Orthorhombic MnNi2 from first principles

This crystal was built from MnFe2 (Cmcm) by replacing Fe by Ni.

How was it computed?
Our DFT code relaxed the cell in PBEsol, with our DFT code's soft PAW datasets, plane waves to 420 eV, Gaussian smearing of 0.1 eV. A copy was also relaxed with the machine-learned potential MACE-MPA-0.

Computing times, on virtual CPUs of a shared AMD EPYC server
Method | k-points | One run
PBEsol (our DFT code) | 14×9×14 | 2.4 min on 1 CPU
MACE-MPA-0 | n/a | under 1 s on 1 CPU
PBEsol+DMFT (w2dynamics) | 14×8×14 | not given
One run is the wall time to compute the 6-atom cell from scratch, at fixed geometry with those k-points, plus any analysis of its bands, orbitals and charges, which differs between methods. DMFT's k-points and times are for primitive cells, which can have fewer atoms, and one run covers its bands and all the iterations of its loop.

The formation energy's elemental references include antiferromagnetic fcc Mn. The density of states is a broadened average over interpolated bands, and can be 20% or more from the value at the Fermi level itself. Bulk MnNi2 was computed with parallel spins. At its relaxed geometry under PBEsol, the lower of two antiparallel starts ends about 170 meV per magnetic atom lower, so the moment, gap and stability given are not the ground state's.

Where are the atoms?
The crystal is orthorhombic, Cmcm (No. 63), with a = 2.435 Å, b = 12.816 Å, c = 4.015 Å. Its sites are Mn 4c (0, 0.1117, 3/4); Ni 4c (0, 0.5540, 1/4), 4c (0, 0.2222, 1/4).

What does the calculation predict?
Property | Method and value
Formation energy (eV/atom) | PBEsol gives 0.015, MACE-MPA-0 gives −0.037
Spin moment per atom (μB) | PBEsol gives 0.64
Volume per atom (Å³) | PBEsol gives 10.44, MACE-MPA-0 gives 11.62
Bulk modulus (GPa) | PBEsol gives 198, MACE-MPA-0 gives 141
Density of states at E_F (states/eV per atom) | PBEsol gives 1.70
Shear modulus (GPa) | PBEsol gives 100, MACE-MPA-0 gives 53

It has no band gap in PBEsol, and the states at the Fermi level are mainly Mn d and Ni d. In Quantum ESPRESSO, PBEsol gives a spin moment per atom of 0.72 μB. r2SCAN in our DFT code has no result, as its relaxation didn't settle in 14 steps. The hybrid HSE06 in our DFT code has no result, as it relaxes the crystal to another structure. Dynamical mean-field theory (PBEsol+DMFT in w2dynamics; U = 6 eV and J = 0.76 eV on Mn d; U = 8.5 eV and J = 0.93 eV on Ni d) describes the paramagnet at 600 K. Such results depend on U and J. The paramagnet is a bad metal, in which d electrons of Mn scatter too strongly to form quasiparticles, so it has no mass enhancement. It has unscreened d moments of up to 2.8 μB.

What is known of its stability?
At 0 K, PBEsol finds no imaginary vibration at the zone centre.